Relaxed structures from a DFT study of interstitial N in Pb2ZrTiO6 (R3m)

They can include metastable forms and reference structures, such as a clean host or a free molecule. Learned potentials proposed many of the starting structures, and made any amorphous part.

A periodic cell (1 N, 36 O, 12 Pb, 6 Ti and 6 Zr atoms, charge +2, net moment 1 μB), relaxed in DD-RSH-CAM:
61
Lattice="5.7339 -6.621 -4.7477 -2.867 8.2762 -4.7477 5.7339 6.621 4.7477" pbc="T T T"
O 4.131 2.482 -7.584
N 1.109 3.95 -6.838
Ti 2.998 1.634 -6.169
O 7.176 5.719 -5.362
O 4.258 0.695 -5.28
O 4.331 5.729 -5.298
O 5.652 -1.724 -5.215
O 1.386 5.979 -5.165
O 2.918 3.121 -5.108
Pb 3.099 -1.498 -4.85
Pb 5.843 3.419 -4.814
Pb 2.738 8.109 -4.743
Zr 2.869 4.925 -3.95
Zr 8.594 5.104 -3.863
Zr 5.824 0.06 -3.822
O 5.617 1.795 -2.878
O 6.984 4.209 -2.893
O 8.416 6.837 -2.898
O 1.426 8.942 -2.859
O 4.143 9.027 -2.877
O 4.197 -0.888 -2.842
O 7.232 -0.912 -2.796
O 1.284 4.085 -2.821
O 4.268 4.06 -2.801
O 2.797 6.655 -2.847
Pb 8.904 1.869 -2.684
O 7.01 9.388 -2.704
Pb 6.122 -3.085 -2.628
Pb 3.058 1.858 -2.537
Pb 0.279 6.641 -2.447
Pb 5.82 6.592 -2.41
Ti 8.686 -1.659 -1.546
Ti 5.693 3.356 -1.533
Ti 2.938 8.319 -1.499
Ti 2.893 -1.541 -1.43
Ti 0.032 3.328 -1.423
O 9.99 2.411 -0.598
O 4.253 2.499 -0.567
O 7.077 2.559 -0.576
O 5.598 4.976 -0.585
O 4.308 12.378 -0.561
O 8.652 -0.135 -0.488
O 2.743 0.003 -0.523
O 1.326 2.446 -0.479
O 1.431 7.389 -0.546
O 4.24 7.42 -0.505
O 7.193 7.363 -0.544
O 2.818 9.869 -0.503
Pb 0.135 0.181 -0.084
Pb 3.062 5.111 -0.132
Pb 5.679 9.932 0.094
Zr 8.353 1.538 0.524
Zr 2.905 1.682 0.88
Zr 5.853 6.576 0.881
O 2.83 3.376 1.916
O 7.239 5.516 1.881
O 4.254 5.671 1.881
O 5.631 8.298 1.916
O 4.234 10.657 1.937
O 8.81 3.055 2
Pb 5.797 3.417 2.347

A periodic cell (1 N, 36 O, 12 Pb, 6 Ti and 6 Zr atoms, charge +1, net moment 2 μB), relaxed in DD-RSH-CAM:
61
Lattice="5.7339 -6.621 -4.7477 -2.867 8.2762 -4.7477 5.7339 6.621 4.7477" pbc="T T T"
O 4.253 2.501 -7.651
Ti 2.858 1.668 -6.2
N 1.28 5.316 -5.537
O 5.77 -1.632 -5.303
O 4.364 0.852 -5.306
O 3.099 3.276 -5.253
O 4.237 5.864 -5.326
O 7.077 5.804 -5.23
Pb 5.751 3.132 -4.812
O 1.31 6.29 -4.783
Pb -2.74 8.257 -4.732
Zr 8.588 4.967 -3.919
Zr 5.585 -0.08 -3.803
Zr 3.027 4.909 -3.779
O 7.206 -0.857 -2.899
O 5.82 1.744 -2.872
O 8.704 6.732 -2.86
O 4.264 9.159 -2.907
O 1.494 4.072 -2.836
O 4.533 4.114 -2.834
O 7.221 4.068 -2.81
O 3.11 6.72 -2.799
O 1.554 9.015 -2.833
O 7.29 9.125 -2.778
O 4.176 -0.9 -2.725
Pb 6.098 -3.471 -2.514
Pb 8.366 1.598 -2.48
Pb 2.579 1.755 -2.5
Pb 3.028 11.354 -2.495
Pb -0.172 6.537 -2.396
Pb 5.742 6.621 -2.406
Ti 2.613 -1.465 -1.74
Ti 8.667 -1.674 -1.473
Ti -0.051 3.327 -1.498
Ti 5.702 3.27 -1.495
Ti 2.82 8.202 -1.527
O 4.238 12.504 -0.659
O 2.625 0.096 -0.633
O 7.178 2.489 -0.602
O 1.41 2.575 -0.556
O 10.036 2.561 -0.57
O 4.382 7.517 -0.552
O 2.967 9.931 -0.575
O 8.508 0.003 -0.539
O 4.345 2.518 -0.542
O 5.856 4.971 -0.547
O 1.52 7.475 -0.529
O 7.236 7.495 -0.545
Pb 8.349 4.824 -0.257
Pb 6.048 -0.025 -0.06
Pb 2.641 4.902 -0.019
Pb 5.583 9.789 -0.049
Zr 2.987 1.596 0.832
Zr 8.721 1.689 0.878
Zr 5.566 6.597 0.87
O 8.348 3.487 1.741
O 7.21 5.862 1.821
O 4.478 10.796 1.848
O 2.766 3.378 1.885
O 4.167 5.742 1.94
O 5.797 8.38 1.888

A periodic cell (1 N, 36 O, 12 Pb, 6 Ti and 6 Zr atoms, net moment 1 μB), relaxed in DD-RSH-CAM:
61
Lattice="5.7339 -6.621 -4.7477 -2.867 8.2762 -4.7477 5.7339 6.621 4.7477" pbc="T T T"
O 4.271 2.495 -7.657
O 1.572 2.517 -7.501
Ti 2.834 1.635 -6.207
N 1.29 5.335 -5.566
O 5.758 -1.639 -5.306
O 4.359 0.823 -5.317
O 3.138 3.25 -5.263
O 4.241 5.868 -5.343
O 7.08 5.798 -5.237
Pb 5.627 3.203 -4.793
O 1.278 6.404 -4.797
Pb -2.655 8.223 -4.779
Zr 2.868 4.949 -3.876
Zr 8.552 4.953 -3.902
Zr 5.634 -0.052 -3.83
O 7.229 -0.845 -2.902
O 5.751 1.76 -2.89
O 4.47 4.177 -2.892
O 8.72 6.727 -2.867
O 4.279 9.148 -2.91
O 4.195 -0.885 -2.769
O 1.419 4.124 -2.84
O 7.174 4.051 -2.828
O 3.13 6.711 -2.781
O 1.573 9.02 -2.848
Pb 6.071 -3.489 -2.509
Pb 2.624 1.639 -2.48
Pb 8.419 1.668 -2.455
Pb 3.086 11.41 -2.486
Pb -0.198 6.516 -2.401
Pb 5.577 6.534 -2.435
Ti 2.814 -1.615 -1.582
Ti 8.668 -1.669 -1.488
Ti -0.028 3.319 -1.505
Ti 5.692 3.289 -1.521
Ti 2.816 8.203 -1.516
O 8.521 0.008 -0.551
O 2.616 0.151 -0.641
O 4.321 2.534 -0.56
O 7.134 2.458 -0.622
O 10.026 2.542 -0.586
O 1.406 2.6 -0.552
O 5.81 4.972 -0.562
O 3 9.938 -0.583
O 4.246 12.507 -0.608
O 1.524 7.461 -0.527
O 4.387 7.516 -0.536
O 7.259 7.485 -0.498
Pb 6.046 0.032 -0.06
Pb 8.396 4.909 -0.104
Pb 2.675 4.907 -0.031
Pb 5.563 9.774 -0.045
Zr 2.997 1.605 0.843
Zr 8.752 1.65 0.875
Zr 5.634 6.576 0.894
O 8.357 3.445 1.734
O 7.248 5.805 1.845
O 4.435 10.774 1.842
O 2.769 3.391 1.88
O 4.192 5.734 1.941
O 5.803 8.367 1.899

A periodic cell (1 N, 36 O, 12 Pb, 6 Ti and 6 Zr atoms, charge -1), relaxed in DD-RSH-CAM:
61
Lattice="5.7339 -6.621 -4.7477 -2.867 8.2762 -4.7477 5.7339 6.621 4.7477" pbc="T T T"
O 4.308 2.389 -7.652
O 1.58 2.539 -7.505
Ti 2.83 1.63 -6.222
N 1.301 5.276 -5.563
O 4.242 5.869 -5.36
O 5.748 -1.657 -5.311
O 4.323 0.802 -5.304
O 3.114 3.241 -5.281
O 7.086 5.794 -5.251
Pb 5.602 3.257 -4.79
O 1.302 6.454 -4.759
Zr 5.68 -0.022 -3.857
Zr 2.82 4.97 -3.914
Zr 8.551 4.955 -3.888
O 7.248 -0.851 -2.913
O 5.705 1.762 -2.903
O 1.381 4.079 -2.873
O 4.448 4.191 -2.921
O 8.675 6.709 -2.869
O 1.569 8.994 -2.905
O 4.279 9.1 -2.886
O 4.23 -0.917 -2.796
O 7.153 4.03 -2.844
O 3.109 6.699 -2.806
Pb 5.883 -3.347 -2.467
Pb 2.692 1.639 -2.435
Pb 8.527 1.714 -2.406
Pb 5.519 6.505 -2.447
Pb -0.156 6.6 -2.405
Ti 2.905 -1.679 -1.542
Ti 8.668 -1.663 -1.495
Ti -0.008 3.325 -1.489
Ti 5.71 3.291 -1.517
Ti 2.836 8.237 -1.491
O 2.641 0.132 -0.661
O 8.572 0.008 -0.573
O 4.308 2.514 -0.586
O 7.132 2.468 -0.616
O 10.006 2.543 -0.587
O 1.414 2.572 -0.555
O 5.773 4.958 -0.584
O 1.479 7.46 -0.557
O 2.934 9.93 -0.608
O 4.239 12.495 -0.6
O 4.308 7.438 -0.538
O 7.241 7.482 -0.495
Pb 0.247 -0.06 -0.055
Pb 5.932 0.032 -0.032
Pb 2.78 4.944 0.018
Pb 8.455 4.933 -0.046
Pb 5.668 9.936 -0.046
Zr 2.953 1.632 0.867
Zr 8.722 1.606 0.878
Zr 5.682 6.626 0.889
O 8.405 3.41 1.764
O 7.247 5.756 1.828
O 4.403 10.738 1.835
O 2.847 3.397 1.876
O 4.216 5.725 1.91
O 5.781 8.328 1.954
Pb 5.938 3.23 2.288

A periodic cell (1 N, 36 O, 12 Pb, 6 Ti and 6 Zr atoms, charge -2, net moment 1 μB), relaxed in DD-RSH-CAM:
61
Lattice="5.7339 -6.621 -4.7477 -2.867 8.2762 -4.7477 5.7339 6.621 4.7477" pbc="T T T"
O 4.202 2.526 -7.748
Ti 2.845 1.533 -6.363
O 4.318 0.783 -5.418
N 3.09 3.308 -5.409
O 4.261 5.876 -5.379
O 7.092 5.794 -5.289
O 5.507 -1.748 -5.171
O 1.339 5.802 -5.246
Pb 3.205 -1.925 -4.981
Pb 5.542 3.286 -4.798
Zr 8.639 4.903 -3.966
Zr 5.745 -0.05 -3.929
Zr 2.689 4.931 -3.837
O 1.538 3.252 -3.492
O 5.614 1.805 -2.959
O 8.672 6.718 -2.986
O 3.051 6.86 -3.012
O 7.232 -0.865 -2.948
O 7.12 4.132 -2.872
O 4.392 4.267 -2.924
O 7.25 9.028 -2.872
O 1.474 9.062 -2.881
O 4.186 9.218 -2.945
O 4.221 -0.849 -2.821
Pb 2.952 1.503 -2.578
Pb 5.606 6.327 -2.578
Pb 5.928 -3.378 -2.483
Pb 8.942 1.569 -2.512
Pb 0.012 6.788 -2.549
O 1.469 5.046 -2.131
Ti 0.337 3.523 -1.838
Ti 2.911 -1.681 -1.558
Ti 2.85 8.234 -1.58
Ti 8.675 -1.72 -1.546
Ti 5.802 3.237 -1.537
O 1.465 2.565 -0.747
O 4.27 7.439 -0.656
O 4.242 12.458 -0.673
O 2.768 -0.03 -0.56
O 8.52 -0.019 -0.591
O 4.303 2.515 -0.621
O 7.077 2.493 -0.56
O 9.904 2.515 -0.629
O 5.696 4.961 -0.624
O 1.457 7.439 -0.637
O 7.201 7.53 -0.564
O 2.925 9.927 -0.636
Pb 5.725 9.604 -0.332
Pb 0.234 -0.089 -0.158
Pb 5.997 -0.104 -0.157
Pb 2.905 4.98 -0.098
Zr 8.729 1.59 0.797
Zr 2.961 1.671 0.78
Zr 5.805 6.502 0.824
O 8.565 3.403 1.833
O 5.494 8.274 1.794
O 4.507 10.8 1.79
O 2.776 3.392 1.868
O 4.217 5.768 1.898
O 7.244 5.814 1.919
Pb 6.022 3.115 2.18

A periodic cell (1 N, 36 O, 12 Pb, 6 Ti and 6 Zr atoms, charge -3), relaxed in DD-RSH-CAM:
61
Lattice="5.7339 -6.621 -4.7477 -2.867 8.2762 -4.7477 5.7339 6.621 4.7477" pbc="T T T"
O 4.213 2.436 -7.785
Ti 2.909 1.741 -6.315
N 3.039 3.36 -5.451
O 4.311 0.865 -5.368
O 4.263 5.934 -5.374
O 7.091 5.785 -5.305
O 5.477 -1.67 -5.198
O 1.32 5.785 -5.234
Pb 3.212 -1.872 -4.982
Pb 5.477 3.301 -4.861
Zr 8.661 4.88 -3.969
Zr 5.782 -0.032 -3.918
Zr 2.68 4.887 -3.813
O 1.456 3.22 -3.411
O 8.582 6.671 -3.014
O 2.983 6.85 -3.014
O 4.206 9.187 -2.951
O 7.266 -0.841 -2.945
O 5.624 1.8 -2.938
O 4.356 4.208 -2.936
O 7.106 4.162 -2.851
O 1.476 9.081 -2.892
O 7.243 9.059 -2.897
O 4.23 -0.843 -2.822
Pb 2.963 1.47 -2.581
Pb 5.865 6.343 -2.55
Pb 5.957 -3.386 -2.453
Pb 8.946 1.585 -2.523
Pb 0.009 6.737 -2.493
O 1.484 5.017 -2.101
Ti 0.312 3.474 -1.825
Ti 2.916 -1.683 -1.564
Ti 8.685 -1.708 -1.566
Ti 5.8 3.231 -1.555
Ti 2.871 8.207 -1.587
O 1.449 2.566 -0.709
O 2.924 9.923 -0.665
O 4.229 12.474 -0.676
O 2.804 -0.032 -0.585
O 8.575 0.009 -0.619
O 4.292 2.538 -0.608
O 7.073 2.497 -0.563
O 9.899 2.57 -0.638
O 5.685 4.966 -0.638
O 1.441 7.439 -0.644
O 4.235 7.425 -0.62
O 7.12 7.54 -0.594
Pb 5.865 9.603 -0.415
Pb 0.185 -0.158 -0.126
Pb 5.995 -0.157 -0.141
Pb 2.95 4.953 -0.145
Zr 8.716 1.625 0.764
Zr 2.954 1.652 0.764
Zr 5.806 6.517 0.824
O 8.553 3.408 1.838
O 4.493 10.794 1.806
O 2.751 3.35 1.897
O 4.23 5.723 1.884
O 7.264 5.83 1.897
O 5.472 8.232 1.872
Pb 5.987 3.081 2.189

A periodic cell (1 N, 36 O, 12 Pb, 6 Ti and 6 Zr atoms, charge -2, net moment 1 μB), relaxed in DD-RSH-CAM:
61
Lattice="5.7339 -6.621 -4.7477 -2.867 8.2762 -4.7477 5.7339 6.621 4.7477" pbc="T T T"
O 4.255 2.425 -7.782
Ti 2.878 1.603 -6.324
N 3.287 3.385 -5.588
O 4.283 0.808 -5.345
O 1.358 5.773 -5.282
O 7.097 5.826 -5.304
O 4.28 5.975 -5.34
O 5.467 -1.701 -5.159
Pb 5.544 3.291 -4.879
Pb 3.041 -1.752 -4.84
O 1.987 3.06 -4.003
Zr 5.747 0 -3.891
Zr 2.782 4.885 -3.923
Zr 8.602 4.906 -3.925
O 8.661 6.724 -2.978
O 7.241 -0.832 -2.938
O 5.625 1.804 -2.914
O 4.435 4.247 -2.938
O 2.93 6.817 -2.95
O 1.508 9.093 -2.852
O 7.281 9.08 -2.882
O 4.222 9.165 -2.939
O 4.19 -0.827 -2.84
O 7.119 4.181 -2.788
Pb 5.936 -3.369 -2.524
Pb 2.974 1.517 -2.51
Pb 8.888 1.566 -2.501
Pb 5.694 6.377 -2.517
Pb 0.044 6.59 -2.534
O 1.329 4.642 -2.356
Ti 2.835 8.211 -1.568
Ti 2.912 -1.684 -1.52
Ti 8.665 -1.682 -1.547
Ti 5.799 3.262 -1.536
Ti 0.073 3.44 -1.532
O 7.157 7.436 -0.656
O 4.261 12.442 -0.651
O 8.565 0.045 -0.624
O 1.382 2.535 -0.626
O 7.084 2.515 -0.556
O 9.962 2.547 -0.634
O 4.27 2.552 -0.604
O 5.651 4.976 -0.596
O 1.45 7.363 -0.641
O 4.258 7.458 -0.621
O 2.895 9.921 -0.624
O 2.818 -0.067 -0.536
Pb 5.674 9.688 -0.217
Pb 0.218 -0.102 -0.094
Pb 5.982 -0.115 -0.097
Pb 2.905 4.954 -0.116
Zr 2.965 1.642 0.809
Zr 8.718 1.62 0.812
Zr 5.797 6.55 0.818
O 8.548 3.415 1.827
O 5.595 8.378 1.789
O 4.434 10.779 1.814
O 2.775 3.401 1.881
O 4.19 5.818 1.859
O 7.241 5.799 1.883
Pb 5.978 3.116 2.23

A periodic cell (1 N, 36 O, 12 Pb, 6 Ti and 6 Zr atoms, charge +1), relaxed in DD-RSH-CAM:
61
Lattice="5.7339 -6.621 -4.7477 -2.867 8.2762 -4.7477 5.7339 6.621 4.7477" pbc="T T T"
O 4.253 2.533 -7.662
Pb 3.293 4.752 -7.249
Ti 2.832 1.642 -6.201
N 1.259 5.379 -5.572
O 5.745 -1.631 -5.315
O 4.374 0.821 -5.33
O 4.244 5.863 -5.322
O 3.139 3.241 -5.24
O 7.088 5.805 -5.247
Pb 5.663 3.147 -4.806
O 1.276 6.337 -4.82
Pb -2.694 8.246 -4.759
Zr 8.551 4.969 -3.916
Zr 5.622 -0.07 -3.804
Zr 2.947 4.918 -3.825
O 7.204 -0.881 -2.887
O 5.747 1.75 -2.885
O 4.493 4.148 -2.857
O 8.73 6.736 -2.864
O 4.275 9.15 -2.936
O 7.199 4.039 -2.814
O 1.448 4.116 -2.824
O 3.134 6.707 -2.754
O 1.571 9.021 -2.817
O 4.177 -0.897 -2.748
O 7.299 9.133 -2.749
Pb 2.614 1.681 -2.496
Pb 8.433 1.704 -2.462
Pb 3.06 11.369 -2.498
Pb -0.221 6.507 -2.387
Pb 5.626 6.582 -2.432
Ti 2.703 -1.548 -1.654
Ti 8.665 -1.659 -1.479
Ti -0.019 3.332 -1.506
Ti 5.698 3.283 -1.51
Ti 2.807 8.19 -1.534
O 2.609 0.144 -0.635
O 7.126 2.427 -0.62
O 10.013 2.544 -0.602
O 5.822 4.971 -0.553
O 3.029 9.938 -0.574
O 4.258 12.512 -0.619
O 8.504 0 -0.537
O 4.323 2.532 -0.548
O 1.384 2.587 -0.548
O 1.54 7.459 -0.512
O 7.266 7.472 -0.502
O 4.426 7.559 -0.543
Pb 8.398 4.899 -0.155
Pb 6.107 0.051 -0.084
Pb 5.511 9.753 -0.055
Pb 2.67 4.907 -0.019
Zr 3.017 1.589 0.831
Zr 8.757 1.682 0.879
Zr 5.613 6.575 0.888
O 8.326 3.466 1.718
O 4.448 10.783 1.828
O 2.744 3.373 1.883
O 4.172 5.735 1.93
O 7.229 5.828 1.853
O 5.79 8.394 1.863

A periodic cell (36 O, 12 Pb, 6 Ti and 6 Zr atoms), relaxed in HSE06:
60
Lattice="5.7339 -6.621 -4.7477 -2.867 8.2762 -4.7477 5.7339 6.621 4.7477" pbc="T T T"
O 4.211 2.432 -7.618
Ti 2.882 1.65 -6.229
O 5.717 -1.661 -5.328
O 4.286 0.83 -5.315
O 2.85 3.299 -5.321
O 1.43 5.796 -5.323
O 4.316 5.777 -5.321
O 7.163 5.798 -5.316
Pb 2.912 -1.669 -4.746
Pb 0.025 3.3 -4.749
Pb 5.747 3.304 -4.742
Pb 2.864 8.272 -4.743
Pb 8.603 8.252 -4.738
Zr 5.77 -0.016 -3.862
Zr 8.613 4.943 -3.861
Zr 2.879 4.961 -3.859
O 4.219 -0.864 -2.882
O 7.243 -0.909 -2.869
O 5.694 1.742 -2.872
O 1.342 4.098 -2.871
O 4.368 4.078 -2.875
O 7.069 4.094 -2.87
O 2.856 6.722 -2.877
O 8.588 6.705 -2.877
O 7.24 9.034 -2.873
O 1.517 9.062 -2.879
O 4.212 9.071 -2.867
Pb 5.758 -3.302 -2.403
Pb 2.992 1.629 -2.422
Pb 8.745 1.621 -2.423
Pb 0.017 6.592 -2.415
Pb 5.792 6.597 -2.412
Pb 2.87 11.511 -2.419
Ti 2.866 -1.677 -1.479
Ti 8.62 -1.669 -1.477
Ti 0.036 3.296 -1.48
Ti 5.777 3.297 -1.48
Ti 2.889 8.247 -1.482
O 2.885 -0.011 -0.572
O 8.616 -0.008 -0.576
O 1.423 2.494 -0.559
O 4.313 2.477 -0.573
O 7.151 2.491 -0.552
O 10.046 2.477 -0.57
O 5.724 4.96 -0.572
O 1.435 7.446 -0.575
O 7.165 7.443 -0.569
O 4.28 7.452 -0.563
O 2.85 9.927 -0.579
O 4.32 12.404 -0.558
Pb 2.913 4.946 -0.001
Zr 2.87 1.64 0.882
Zr 8.61 1.645 0.886
Zr 5.77 6.6 0.891
O 2.894 3.401 1.866
O 8.61 3.403 1.875
O 7.255 5.732 1.884
O 4.206 5.77 1.871
O 5.692 8.363 1.877
O 4.373 10.699 1.876

A periodic cell (36 O, 12 Pb, 6 Ti and 6 Zr atoms), relaxed in DD-RSH-CAM:
60
Lattice="5.7339 -6.621 -4.7477 -2.867 8.2762 -4.7477 5.7339 6.621 4.7477" pbc="T T T"
O 4.273 2.461 -7.63
Ti 2.837 1.665 -6.214
O 5.721 -1.648 -5.321
O 4.317 0.849 -5.332
O 2.929 3.325 -5.316
O 1.442 5.821 -5.31
O 4.332 5.811 -5.325
O 7.167 5.825 -5.292
Pb 2.901 -1.65 -4.717
Pb 5.675 3.318 -4.72
Pb -2.754 8.278 -4.716
Pb 2.966 8.291 -4.718
Zr 5.762 0.008 -3.852
Zr 2.839 4.975 -3.857
Zr 8.576 4.967 -3.855
O 7.24 -0.878 -2.873
O 4.213 -0.85 -2.878
O 5.68 1.775 -2.869
O 1.351 4.07 -2.866
O 7.083 4.099 -2.857
O 4.395 4.153 -2.893
O 2.958 6.739 -2.875
O 8.693 6.732 -2.87
O 1.56 9.059 -2.862
O 4.248 9.118 -2.886
O 7.309 9.065 -2.852
Pb 5.892 -3.301 -2.392
Pb 8.751 1.633 -2.394
Pb 2.954 1.659 -2.381
Pb 5.605 6.546 -2.404
Pb -0.13 6.628 -2.392
Pb 3.058 11.526 -2.403
Ti 8.663 -1.653 -1.47
Ti 2.918 -1.647 -1.476
Ti 0.048 3.323 -1.472
Ti 5.798 3.302 -1.477
Ti 2.849 8.272 -1.469
O 2.87 0.012 -0.58
O 8.608 0.015 -0.569
O 1.422 2.506 -0.559
O 4.311 2.5 -0.585
O 10.051 2.505 -0.578
O 5.715 4.983 -0.574
O 4.306 7.462 -0.582
O 2.923 9.939 -0.569
O 4.339 12.427 -0.572
O 7.148 2.507 -0.545
O 1.468 7.472 -0.55
O 7.209 7.477 -0.536
Pb 2.904 4.976 0.036
Pb 5.686 9.936 0.033
Zr 8.687 1.648 0.897
Zr 2.94 1.664 0.899
Zr 5.765 6.618 0.893
O 2.857 3.426 1.879
O 8.581 3.419 1.87
O 4.197 5.795 1.876
O 7.249 5.752 1.879
O 5.669 8.383 1.872
O 4.388 10.745 1.864
